Relaxed structures: BaSrB2S5

In BaSrB2S5, every S atom was replaced by O, Se or Te. Each began in the structure of BaSrB2S5, and the atoms and the lattice relaxed within its symmetry.

BaSrB2S5 (P1), relaxed in PBEsol:
9
Lattice="5.5898 -0.1524 -0.0183 -2.3696 5.7626 -0.1877 -1.9743 -2.6961 7.4183" pbc="T T T"
S 4.351 2.569 0.062
S 0.659 5.04 0.968
S 0.41 0.625 3.014
Sr -0.759 3.487 3.04
S 2.061 3.899 4.247
B -0.643 0.006 4.329
S -0.923 1.366 5.569
B -1.808 1.102 7.191
Ba -4.182 3.071 7.159

BaSrB2O5 (P1), relaxed in PBEsol:
9
Lattice="3.8379 -1.0387 0.0344 -2.5323 6.2399 -0.3198 -0.8529 -2.6305 6.2408" pbc="T T T"
Ba 0.254 0.064 0.594
O -0.945 4.036 0.552
O 0.443 1.612 2.775
Sr -1.118 3.601 2.994
O -0.134 -0.662 3.197
B -0.143 0.644 3.544
O -0.842 1.153 4.682
O 1.735 -1.755 5.681
B -1.63 0.556 5.738

BaSrB2Se5 (P1), relaxed in PBEsol:
9
Lattice="5.7462 -0.1317 -0.0165 -2.4097 5.9611 -0.1685 -2.0384 -2.7645 7.849" pbc="T T T"
Se 4.392 2.671 0.124
Se 0.772 5.235 1.104
Se 0.451 0.689 3.152
Sr -0.81 3.627 3.191
Se 2.096 4.009 4.51
B -0.67 0.023 4.578
Se -0.901 1.47 5.929
B -1.855 1.164 7.661
Ba -1.807 -2.724 7.761

BaSrB2Se5 (P1), held on the lattice of BaSrB2S5, relaxed in r2SCAN:
9
Lattice="5.6573 -0.1698 -0.0244 -2.4136 5.8532 -0.1866 -1.9985 -2.7295 7.4948" pbc="T T T"
Se 4.121 2.557 0.015
Se 0.818 4.932 1.127
Se 0.711 0.703 3.067
Sr -0.897 3.46 3.08
Se 2.023 3.944 4.227
B -0.607 0.073 4.322
Se -1.046 1.518 5.575
B -1.938 1.063 7.295
Ba -1.711 -2.622 7.419

BaSrB2Se5 (P1), held on the lattice of BaSrB2S5, relaxed in PBEsol:
9
Lattice="5.5899 -0.1524 -0.0184 -2.3697 5.7626 -0.1878 -1.9744 -2.6962 7.4182" pbc="T T T"
Se 4.063 2.527 0.038
Se 0.839 4.893 1.147
Se 0.711 0.696 3.009
Sr -0.895 3.398 3.034
Se 1.984 3.864 4.155
B -0.602 0.063 4.267
Se -0.992 1.501 5.541
B -1.898 1.046 7.25
Ba -1.674 -2.586 7.325
